Relaxed structures: Rh4Ni

Films of Rh4Ni were cut with (100), (110) or (101) faces. Each has the bulk's composition, and bare surfaces. Indices refer to the conventional cell of the ordered crystal (I4/m). On the cubic axes of the simpler crystal in which Ni and Rh aren't told apart, (100) is of the type {310}, (110) is of the type {210} and (101) is of the type {531}. The in-plane lattice was held at the bulk's, and all atoms relaxed.

Rh4Ni (I4/m), relaxed in r2SCAN+rVV10:
{"group": "I4/m", "cell": {"a": 5.906, "c": 3.728}, "sites": [["Ni", "2a", 0, 0, 0], ["Rh", "8h", 0.1018, 0.7021, 0.5]]}

The (100) surface of Rh4Ni (I4/m), 8.8 Å film, relaxed in r2SCAN:
15
Lattice="5.9257 0 0 0 3.7407 0 0 0 21.2772" pbc="T T F"
Rh 5.314 1.87 6.609
Rh 1.166 0 7.144
Ni 2.931 1.87 7.708
Rh 4.686 0 8.244
Rh 0.615 1.87 8.879
Rh 2.39 0 9.447
Rh 4.156 1.87 10.033
Ni 0 0 10.639
Rh 1.769 1.87 11.244
Rh 3.536 0 11.83
Rh 5.31 1.87 12.398
Rh 1.24 0 13.033
Ni 2.995 1.87 13.569
Rh 4.759 0 14.133
Rh 0.612 1.87 14.668

The (100) surface of Rh4Ni (I4/m), 8.8 Å film, relaxed in PBEsol:
15
Lattice="5.8976 0 0 0 3.7217 0 0 0 21.2772" pbc="T T F"
Rh 5.297 1.861 6.627
Rh 1.162 0 7.161
Ni 2.924 1.861 7.728
Rh 4.668 0 8.256
Rh 0.613 1.861 8.888
Rh 2.379 0 9.453
Rh 4.138 1.861 10.038
Ni 0 0 10.639
Rh 1.76 1.861 11.239
Rh 3.519 0 11.825
Rh 5.285 1.861 12.389
Rh 1.229 0 13.021
Ni 2.974 1.861 13.549
Rh 4.735 0 14.116
Rh 0.6 1.861 14.65

The (100) surface of Rh4Ni (I4/m), 8.8 Å film, relaxed in r2SCAN+rVV10:
15
Lattice="5.9063 0 0 0 3.7282 0 0 0 21.2772" pbc="T T F"
Rh 5.295 1.864 6.614
Rh 1.169 0 7.15
Ni 2.923 1.864 7.713
Rh 4.672 0 8.249
Rh 0.613 1.864 8.883
Rh 2.381 0 9.451
Rh 4.144 1.864 10.035
Ni 0 0 10.639
Rh 1.762 1.864 11.242
Rh 3.525 0 11.826
Rh 5.293 1.864 12.394
Rh 1.234 0 13.028
Ni 2.984 1.864 13.564
Rh 4.738 0 14.128
Rh 0.611 1.864 14.663

The (110) surface of Rh4Ni (I4/m), 12.5 Å film, relaxed in r2SCAN:
15
Lattice="3.7407 0 0 -1.8704 4.1901 0 0 0 24.6739" pbc="T T F"
Rh 0 0.711 6.657
Rh 1.87 2.46 7.306
Ni 0 4.132 8.14
Rh 0 1.677 8.978
Rh 1.87 3.376 9.828
Rh 1.87 0.837 10.645
Rh 0 2.528 11.517
Ni 0 0 12.337
Rh 1.87 1.662 13.157
Rh 0 3.353 14.029
Rh 0 0.814 14.846
Rh 1.87 2.513 15.696
Ni 1.87 0.058 16.534
Rh 0 1.73 17.368
Rh 1.87 3.479 18.016

The (110) surface of Rh4Ni (I4/m), 12.5 Å film, relaxed in PBEsol:
15
Lattice="3.7217 0 0 -1.8609 4.1702 0 0 0 24.6739" pbc="T T F"
Rh 0 0.722 6.676
Rh 1.861 2.456 7.331
Ni 0 4.118 8.159
Rh 0 1.673 8.997
Rh 1.861 3.359 9.84
Rh 1.861 0.833 10.654
Rh 0 2.515 11.518
Ni 0 0 12.337
Rh 1.861 1.655 13.156
Rh 0 3.337 14.02
Rh 0 0.811 14.834
Rh 1.861 2.498 15.677
Ni 1.861 0.052 16.515
Rh 0 1.714 17.343
Rh 1.861 3.449 17.998

The (110) surface of Rh4Ni (I4/m), 12.5 Å film, relaxed in r2SCAN+rVV10:
15
Lattice="3.7282 0 0 -1.8641 4.1764 0 0 0 24.6739" pbc="T T F"
Rh 0 0.713 6.666
Rh 1.864 2.455 7.318
Ni 0 4.121 8.153
Rh 0 1.672 8.987
Rh 1.864 3.365 9.835
Rh 1.864 0.834 10.651
Rh 0 2.52 11.52
Ni 0 0 12.337
Rh 1.864 1.657 13.154
Rh 0 3.342 14.023
Rh 0 0.811 14.839
Rh 1.864 2.504 15.687
Ni 1.864 0.055 16.521
Rh 0 1.722 17.356
Rh 1.864 3.464 18.007

The (101) surface of Rh4Ni (I4/m), 9.4 Å film, relaxed in r2SCAN:
15
Lattice="4.5886 -0.0002 0 -0.7622 4.5248 0 0 0 21.8037" pbc="T T F"
Rh 2.287 3.598 6.631
Rh 0.756 0.106 7.136
Ni 3.069 1.341 7.725
Rh 0.752 2.413 8.364
Rh 3.038 3.604 9.019
Rh 1.557 0.267 9.641
Rh 3.834 1.427 10.276
Ni 1.54 2.578 10.902
Rh 3.836 3.728 11.528
Rh 2.286 0.364 12.163
Rh 0.042 1.551 12.785
Rh 2.329 2.742 13.439
Ni 0.012 3.814 14.079
Rh 3.087 0.525 14.668
Rh 0.794 1.557 15.173

The (101) surface of Rh4Ni (I4/m), 9.4 Å film, relaxed in PBEsol:
15
Lattice="4.5666 0 0 -0.7583 4.5032 0 0 0 21.8037" pbc="T T F"
Rh 2.28 3.57 6.649
Rh 0.758 0.106 7.157
Ni 3.055 1.329 7.742
Rh 0.751 2.404 8.379
Rh 3.033 3.59 9.03
Rh 1.55 0.262 9.648
Rh 3.814 1.419 10.278
Ni 1.533 2.565 10.902
Rh 3.819 3.712 11.526
Rh 2.275 0.365 12.156
Rh 0.033 1.541 12.774
Rh 2.315 2.726 13.425
Ni 0.012 3.801 14.061
Rh 3.067 0.522 14.646
Rh 0.786 1.561 15.154

The (101) surface of Rh4Ni (I4/m), 9.4 Å film, relaxed in r2SCAN+rVV10:
15
Lattice="4.5735 -0.0001 0 -0.7596 4.51 0 0 0 21.8037" pbc="T T F"
Rh 2.284 3.577 6.637
Rh 0.757 0.107 7.143
Ni 3.061 1.333 7.733
Rh 0.75 2.405 8.373
Rh 3.03 3.593 9.023
Rh 1.552 0.265 9.645
Rh 3.821 1.422 10.277
Ni 1.535 2.569 10.902
Rh 3.823 3.716 11.526
Rh 2.278 0.363 12.159
Rh 0.041 1.545 12.781
Rh 2.321 2.733 13.431
Ni 0.01 3.805 14.071
Rh 3.074 0.521 14.66
Rh 0.787 1.561 15.167
